Pd4S5F3 (Imm2)

Pd4S5F3 was modelled from Ni4S5F3 (Imm2; itself made from Fe4O5F3 by substitution) by replacing Ni by Pd.

Method
Structure relaxed by PBE in the program Quantum ESPRESSO. Also run on that structure: r2SCAN (Quantum ESPRESSO).

Computing times, on virtual CPUs of a shared server
Method | k-points | One run
PBE (Quantum ESPRESSO) | 6×6×6 | 3.7 min on 8 CPUs
r2SCAN (Quantum ESPRESSO) | 6×6×6 | 10 min on 16 CPUs
One run is the wall time to compute the 12-atom cell from scratch, at fixed geometry with those k-points, plus any analysis of its bands, orbitals and charges, which differs between methods.

A machine-learned potential finds that this structure, once disturbed, distorts and gains at least 119 meV per atom. The density of states is a broadened average over interpolated bands, and can be 20% or more from the value at the Fermi level itself. The formation energy's elemental references include the S8 molecule.

Structure
{"space_group": "Imm2 (No. 44)", "abc_angstrom": [7.079, 7.453, 9.094], "angles": [90, 90, 90], "sites": [["F", "2a", 0, 0, 0.3487], ["F", "2b", 0.5, 0, 0.0936], ["F", "2a", 0, 0, 0.02], ["S", "2b", 0, 0.5, 0.1117], ["S", "8e", 0.2426, 0.306, 0.2332], ["Pd", "2a", 0, 0, 0.7265], ["Pd", "2b", 0, 0.5, 0.3522], ["Pd", "4c", 0.2352, 0, 0.2072]]}

Properties
Method | Formation energy (eV/atom) | Volume per atom (Å³) | Density of states within 0.4 eV of E_F (states/eV per atom)
PBE | −0.322 | 19.99 | 0.53
r2SCAN | n/a | n/a | 0.48

It has no band gap in PBE. Local-orbital LDA in the program SIESTA has no result, as its relaxation didn't settle in 14 steps. The machine-learned potential CHGNet 0.3.0 has no result, as it relaxes the parent to another structure.